Computed properties of Be3Zn3Te4Se2 (P1)

This crystal was derived from BeZnTe2 (R3m) by replacing 33.3% of the Te by Se in an ordered pattern.

Structure relaxed by r2SCAN in our DFT code. Relaxed separately: the hybrid HSE06 (our DFT code), PBEsol (our DFT code) and r2SCAN+D3(BJ)-ATM+SOC (our DFT code).

Computing times, on virtual CPUs of a shared AMD EPYC server
Method | k-points | One run
r2SCAN (our DFT code) | 4×4×4 | 2.4 min on 1 CPU
PBEsol (our DFT code) | 4×4×4 | 88 s on 1 CPU
r2SCAN+D3(BJ)-ATM+SOC (our DFT code) | 4×4×4 | 4.5 min on 2 CPUs
DD-RSH-CAM (our DFT code) | 2×2×2 | 76 s on 1 CPU
HSE06 (our DFT code) | 3×3×3 | 2 min on 2 CPUs
One run is the wall time to compute the 12-atom cell from scratch, at fixed geometry with those k-points, plus any analysis of its bands, orbitals and charges, which differs between methods. One run of DD-RSH-CAM (our DFT code) leaves out the run for its permittivity. Semilocal runs correct the energies, forces and stresses of HSE06 (our DFT code) for a coarse k-mesh, and a single run's time leaves them out.

The HSE06 k-mesh is coarse, which can put its gap about 0.05 eV off.

Property | r2SCAN | HSE06 | PBEsol | r2SCAN+D3(BJ)-ATM+SOC
Band gap (eV) | 2.35 | 2.73 | 1.82 | 2.12
Formation energy (eV/atom) | −0.590 | −0.616 | −0.449 | −0.568
Volume per atom (Å³) | 23.61 | 23.66 | 23.05 | 23.29
Mean static permittivity | 9.3 | n/a | 9.9 | n/a
Bulk modulus (GPa) | n/a | 58 | 59 | n/a
Harmonic-mean hole mass (m_e) | 0.32 | 0.32 | 0.29 | n/a

In r2SCAN the gap is indirect; the valence edge is mainly Te p and Se p. TM in the program VASP has no result, as its relaxation didn't settle in 14 steps.

At 0 K, r2SCAN finds no imaginary vibration at the zone centre. Its r2SCAN energy of mixing from BeZnTe2 and BeZnSe2 in the R3m structure is +18 meV/atom.

The crystal is triclinic, P1 (No. 1), with a = 7.018 Å, b = 7.021 Å, c = 7.036 Å, α = 70.6°, β = 80.4°, γ = 60.0°. Its sites are Be (0.999, 0.521, 0.490), (0.311, 0.839, 0.491), (0.686, 0.145, 0.510); Zn (0.983, 0.998, 0.013), (0.355, 0.316, 0.993), (0.666, 0.685, 0.992); Te (0.664, 0.540, 0.385), (0.338, 0.202, 0.385), (0.002, 0.380, 0.856), (0.327, 0.718, 0.856); Se (0.994, 0.873, 0.389), (0.674, 0.046, 0.850).